Relaxed structures: NbIrCu4

In NbIrCu4, every Ir atom was replaced by Co, Ru or Ag. Each began in the structure of NbIrCu4, and the atoms and the lattice relaxed within its symmetry.

NbIrCu4 (F-43m), relaxed in PBEsol (our DFT code):
{"group": "F-43m", "cell": {"a": 6.689}, "sites": [["Cu", "16e", 0.1246, 0.1246, 0.6246], ["Ir", "4c", 0.25, 0.25, 0.25], ["Nb", "4a", 0, 0, 0]]}

NbIrCu4 (F-43m), relaxed in BLYP (VASP):
{"group": "F-43m", "cell": {"a": 6.911}, "sites": [["Cu", "16e", 0.1246, 0.1246, 0.6246], ["Ir", "4c", 0.25, 0.25, 0.25], ["Nb", "4a", 0, 0, 0]]}

NbIrCu4 (F-43m), relaxed in MS1 (VASP):
{"group": "F-43m", "cell": {"a": 6.676}, "sites": [["Cu", "16e", 0.1245, 0.1245, 0.6245], ["Ir", "4c", 0.25, 0.25, 0.25], ["Nb", "4a", 0, 0, 0]]}

NbIrCu4 (F-43m), relaxed in r2SCAN+rVV10 (our DFT code):
{"group": "F-43m", "cell": {"a": 6.695}, "sites": [["Cu", "16e", 0.1246, 0.1246, 0.6246], ["Ir", "4c", 0.25, 0.25, 0.25], ["Nb", "4a", 0, 0, 0]]}

NbIrCu4 (F-43m), relaxed in HISS (our DFT code):
{"group": "F-43m", "cell": {"a": 6.712}, "sites": [["Cu", "16e", 0.1244, 0.1244, 0.6244], ["Ir", "4c", 0.25, 0.25, 0.25], ["Nb", "4a", 0, 0, 0]]}

NbIrCu4 (F-43m), relaxed in HSE06 (our DFT code):
{"group": "F-43m", "cell": {"a": 6.734}, "sites": [["Cu", "16e", 0.1244, 0.1244, 0.6244], ["Ir", "4c", 0.25, 0.25, 0.25], ["Nb", "4a", 0, 0, 0]]}

NbCoCu4 (F-43m), relaxed in BLYP (VASP):
{"group": "F-43m", "cell": {"a": 6.85}, "sites": [["Co", "4c", 0.25, 0.25, 0.25], ["Cu", "16e", 0.1244, 0.1244, 0.6244], ["Nb", "4a", 0, 0, 0]]}

NbCoCu4 (F-43m), relaxed in MS1 (VASP) (doubtful: a missing or small moment may come from starting with too little spin, or none):
{"group": "F-43m", "cell": {"a": 6.621}, "sites": [["Co", "4c", 0.25, 0.25, 0.25], ["Cu", "16e", 0.1244, 0.1244, 0.6244], ["Nb", "4a", 0, 0, 0]]}

NbRuCu4 (F-43m), relaxed in PBEsol (our DFT code):
{"group": "F-43m", "cell": {"a": 6.684}, "sites": [["Cu", "16e", 0.1247, 0.1247, 0.6247], ["Nb", "4a", 0, 0, 0], ["Ru", "4c", 0.25, 0.25, 0.25]]}

NbRuCu4 (F-43m), relaxed in BLYP (VASP):
{"group": "F-43m", "cell": {"a": 6.904}, "sites": [["Cu", "16e", 0.1247, 0.1247, 0.6247], ["Nb", "4a", 0, 0, 0], ["Ru", "4c", 0.25, 0.25, 0.25]]}

NbRuCu4 (F-43m), relaxed in MS1 (VASP):
{"group": "F-43m", "cell": {"a": 6.681}, "sites": [["Cu", "16e", 0.1247, 0.1247, 0.6247], ["Nb", "4a", 0, 0, 0], ["Ru", "4c", 0.25, 0.25, 0.25]]}

NbRuCu4 (F-43m), relaxed in r2SCAN+rVV10 (our DFT code):
{"group": "F-43m", "cell": {"a": 6.692}, "sites": [["Cu", "16e", 0.1247, 0.1247, 0.6247], ["Nb", "4a", 0, 0, 0], ["Ru", "4c", 0.25, 0.25, 0.25]]}

NbRuCu4 (F-43m), relaxed in HSE06 (our DFT code):
{"group": "F-43m", "cell": {"a": 6.733}, "sites": [["Cu", "16e", 0.1247, 0.1247, 0.6247], ["Nb", "4a", 0, 0, 0], ["Ru", "4c", 0.25, 0.25, 0.25]]}

NbAgCu4 (F-43m), relaxed in BLYP (VASP):
{"group": "F-43m", "cell": {"a": 7.052}, "sites": [["Ag", "4c", 0.25, 0.25, 0.25], ["Cu", "16e", 0.1251, 0.1251, 0.6251], ["Nb", "4a", 0, 0, 0]]}

NbAgCu4 (F-43m), relaxed in MS1 (VASP):
{"group": "F-43m", "cell": {"a": 6.793}, "sites": [["Ag", "4c", 0.25, 0.25, 0.25], ["Cu", "16e", 0.125, 0.125, 0.625], ["Nb", "4a", 0, 0, 0]]}

NbAgCu4 (F-43m), relaxed in r2SCAN+rVV10 (our DFT code):
{"group": "F-43m", "cell": {"a": 6.806}, "sites": [["Ag", "4c", 0.25, 0.25, 0.25], ["Cu", "16e", 0.125, 0.125, 0.625], ["Nb", "4a", 0, 0, 0]]}

NbAgCu4 (F-43m), relaxed in HISS (our DFT code):
{"group": "F-43m", "cell": {"a": 6.863}, "sites": [["Ag", "4c", 0.25, 0.25, 0.25], ["Cu", "16e", 0.125, 0.125, 0.625], ["Nb", "4a", 0, 0, 0]]}

NbAgCu4 (F-43m), relaxed in HSE06 (our DFT code):
{"group": "F-43m", "cell": {"a": 6.878}, "sites": [["Ag", "4c", 0.25, 0.25, 0.25], ["Cu", "16e", 0.125, 0.125, 0.625], ["Nb", "4a", 0, 0, 0]]}

NbCoCu4 (F-43m), held on the lattice of NbIrCu4, spin-polarized, relaxed in r2SCAN (our DFT code):
{"group": "F-43m", "cell": {"a": 6.717}, "sites": [["Co", "4c", 0.25, 0.25, 0.25], ["Cu", "16e", 0.1246, 0.1246, 0.6246], ["Nb", "4a", 0, 0, 0]]}

NbCoCu4 (F-43m), held on the lattice of NbIrCu4, spin-polarized, relaxed in PBEsol (our DFT code):
{"group": "F-43m", "cell": {"a": 6.689}, "sites": [["Co", "4c", 0.25, 0.25, 0.25], ["Cu", "16e", 0.1244, 0.1244, 0.6244], ["Nb", "4a", 0, 0, 0]]}

NbCoCu4 (F-43m), held on the lattice of NbIrCu4, spin-polarized, relaxed in BLYP (VASP):
{"group": "F-43m", "cell": {"a": 6.911}, "sites": [["Co", "4c", 0.25, 0.25, 0.25], ["Cu", "16e", 0.1244, 0.1244, 0.6244], ["Nb", "4a", 0, 0, 0]]}

NbCoCu4 (F-43m), held on the lattice of NbIrCu4, spin-polarized, relaxed in MS1 (VASP):
{"group": "F-43m", "cell": {"a": 6.676}, "sites": [["Co", "4c", 0.25, 0.25, 0.25], ["Cu", "16e", 0.1246, 0.1246, 0.6246], ["Nb", "4a", 0, 0, 0]]}

NbCoCu4 (F-43m), held on the lattice of NbIrCu4, spin-polarized, relaxed in r2SCAN+rVV10 (our DFT code):
{"group": "F-43m", "cell": {"a": 6.695}, "sites": [["Co", "4c", 0.25, 0.25, 0.25], ["Cu", "16e", 0.1246, 0.1246, 0.6246], ["Nb", "4a", 0, 0, 0]]}

NbCoCu4 (F-43m), held on the lattice of NbIrCu4, spin-polarized, relaxed in HSE06 (our DFT code) (doubtful):
{"group": "F-43m", "cell": {"a": 6.734}, "sites": [["Co", "4c", 0.25, 0.25, 0.25], ["Cu", "16e", 0.1246, 0.1246, 0.6246], ["Nb", "4a", 0, 0, 0]]}
